Tetragonal Mn2GaSi from first principles

Mn2GaSi was derived from Mn2AlSi (P4/mmm) by replacing Al by Ga.

The geometry is from PBEsol (our DFT code, 420 eV cutoff) under symmetry constraints. Single-point runs followed with LDA+SOC (VASP). Values from the hybrid HSE06 (our DFT code) follow a separate relaxation.

Computing times, on virtual CPUs of a shared AMD EPYC server
Method | k-points | One run
PBEsol (our DFT code) | 13×13×7 | 33 s on 1 CPU
LDA+SOC (VASP) | 13×13×7 | not given
r2SCAN (our DFT code) | 13×13×7 | 28 s on 1 CPU
HSE06 (our DFT code) | 11×11×6 | 42 s on 8 CPUs
PBEsol+DMFT (w2dynamics) | 22×22×8 | not given
One run is the wall time to compute the 4-atom cell from scratch, at fixed geometry with those k-points, plus any analysis of its bands, orbitals and charges, which differs between methods. DMFT's k-points and times are for primitive cells, which can have fewer atoms, and one run covers its bands and all the iterations of its loop.

The cell's proportions changed by 34% as it relaxed. The formation energy's elemental references include antiferromagnetic fcc Mn. HSE06 tends to make a metal's bands too wide and its moments too large, so a GGA is often nearer to measurement. The density of states is a broadened average over interpolated bands, and can be 20% or more from the value at the Fermi level itself. Bulk Mn2GaSi was computed with parallel spins. At its relaxed geometry under PBEsol, the lower of two antiparallel starts ends about 20 meV per magnetic atom higher, and no other order was tried.

data_Mn2GaSi
_symmetry_space_group_name_H-M 'P4/mmm'
_symmetry_Int_Tables_number 123
_cell_length_a 2.643
_cell_length_b 2.643
_cell_length_c 6.825
_cell_angle_alpha 90
_cell_angle_beta 90
_cell_angle_gamma 90
loop_
_atom_site_label
_atom_site_fract_x
_atom_site_fract_y
_atom_site_fract_z
Ga1 0.5 0.5 0
Si1 0.5 0.5 0.5
Mn1 0 0 0.2701

Formation energy (eV/atom): PBEsol gives −0.250
Spin moment per atom (μB): PBEsol gives 0.98, HSE06 gives 2.08, LDA+SOC gives 0.92
Volume per atom (Å³): PBEsol gives 11.92
Bulk modulus (GPa): PBEsol gives 173
Density of states at E_F (states/eV per atom): PBEsol gives 0.66, HSE06 gives 0.41, LDA+SOC gives 0.75
Shear modulus (GPa): PBEsol gives 66

It has no band gap in PBEsol, and the states at the Fermi level are mainly Mn d. It has none in HSE06 either. The machine-learned potential PET-OMat-S disagrees on the shear modulus, giving 47 GPa. The hybrid HISS in our DFT code has no result, as it relaxes the parent to another structure. Dynamical mean-field theory (PBEsol+DMFT in w2dynamics; U = 6 eV and J = 0.76 eV on Mn d) describes the paramagnet at 600 K. Such results depend on U and J. The paramagnet is a bad metal, in which d electrons of Mn scatter too strongly to form quasiparticles, so it has no mass enhancement. It has unscreened d moments of up to 1.8 μB.

At 0 K, PBEsol finds no imaginary vibration at the zone centre.